Relaxed structures: PtIn2

In PtIn2, one Pt atom in 8 was replaced by Al or Co. All runs used one cell of 24 atoms, in which the atoms and the lattice relaxed.

PtIn2 (Fm-3m), relaxed in HSEsol:
{"group": "Fm-3m", "cell": {"a": 6.342}, "sites": [["In", "8c", 0.25, 0.25, 0.25], ["Pt", "4a", 0, 0, 0]]}

Al substituting for Pt in PtIn2 (Fm-3m), 1 in 8, relaxed in r2SCAN:
{"group": "Fm-3m", "cell": {"a": 12.864}, "sites": [["Al", "4a", 0, 0, 0], ["In", "32f", 0.1244, 0.1244, 0.3756], ["In", "32f", 0.1281, 0.1281, 0.1281], ["Pt", "4b", 0, 0, 0.5], ["Pt", "24d", 0, 0.25, 0.25]]}

Al substituting for Pt in PtIn2 (Fm-3m), 1 in 8, relaxed in PBEsol:
{"group": "Fm-3m", "cell": {"a": 12.804}, "sites": [["Al", "4a", 0, 0, 0], ["In", "32f", 0.1244, 0.1244, 0.3756], ["In", "32f", 0.1282, 0.1282, 0.1282], ["Pt", "4b", 0, 0, 0.5], ["Pt", "24d", 0, 0.25, 0.25]]}

Al substituting for Pt in PtIn2 (Fm-3m), 1 in 8, relaxed in HSE06:
{"group": "Fm-3m", "cell": {"a": 12.869}, "sites": [["Al", "4a", 0, 0, 0], ["In", "32f", 0.1243, 0.1243, 0.3757], ["In", "32f", 0.1285, 0.1285, 0.1285], ["Pt", "4b", 0, 0, 0.5], ["Pt", "24d", 0, 0.25, 0.25]]}

Al substituting for Pt in PtIn2 (Fm-3m), 1 in 8, relaxed in HSEsol:
{"group": "Fm-3m", "cell": {"a": 12.74}, "sites": [["Al", "4a", 0, 0, 0], ["In", "32f", 0.1243, 0.1243, 0.3757], ["In", "32f", 0.1285, 0.1285, 0.1285], ["Pt", "4b", 0, 0, 0.5], ["Pt", "24d", 0, 0.25, 0.25]]}

Co substituting for Pt in PtIn2 (Fm-3m), 1 in 8, relaxed in r2SCAN:
{"group": "Fm-3m", "cell": {"a": 12.749}, "sites": [["Co", "4a", 0, 0, 0], ["In", "32f", 0.1207, 0.1207, 0.1207], ["In", "32f", 0.1259, 0.1259, 0.3741], ["Pt", "4b", 0, 0, 0.5], ["Pt", "24d", 0, 0.25, 0.25]]}

Co substituting for Pt in PtIn2 (Fm-3m), 1 in 8, relaxed in PBEsol:
{"group": "Fm-3m", "cell": {"a": 12.685}, "sites": [["Co", "4a", 0, 0, 0], ["In", "32f", 0.1208, 0.1208, 0.1208], ["In", "32f", 0.1259, 0.1259, 0.3741], ["Pt", "4b", 0, 0, 0.5], ["Pt", "24d", 0, 0.25, 0.25]]}

Co substituting for Pt in PtIn2 (Fm-3m), 1 in 8, relaxed in HSE06:
{"group": "Fm-3m", "cell": {"a": 12.748}, "sites": [["Co", "4a", 0, 0, 0], ["In", "32f", 0.1205, 0.1205, 0.1205], ["In", "32f", 0.126, 0.126, 0.374], ["Pt", "4b", 0, 0, 0.5], ["Pt", "24d", 0, 0.25, 0.25]]}

Co substituting for Pt in PtIn2 (Fm-3m), 1 in 8, relaxed in HSEsol:
{"group": "Fm-3m", "cell": {"a": 12.62}, "sites": [["Co", "4a", 0, 0, 0], ["In", "32f", 0.1205, 0.1205, 0.1205], ["In", "32f", 0.126, 0.126, 0.374], ["Pt", "4b", 0, 0, 0.5], ["Pt", "24d", 0, 0.25, 0.25]]}
